Relaxed structures: PdNiAuAg

In PdNiAuAg, every Au atom was replaced by Cu, Zn or Ga. Each began in the structure of PdNiAuAg, and the atoms and the lattice relaxed within its symmetry.

PdNiZnAg (Cm), held on the lattice of PdNiAuAg, relaxed in PBE:
{"group": "Cm", "cell": {"a": 9.379, "b": 2.833, "c": 4.787, "beta": 102.75}, "sites": [["Ag", "2a", 0.2458, 0, 0.7339], ["Ni", "2a", 0.4938, 0, 0.4976], ["Pd", "2a", 0.2538, 0.5, 0.2409], ["Zn", "2a", 0.0066, 0, 0.0277]]}
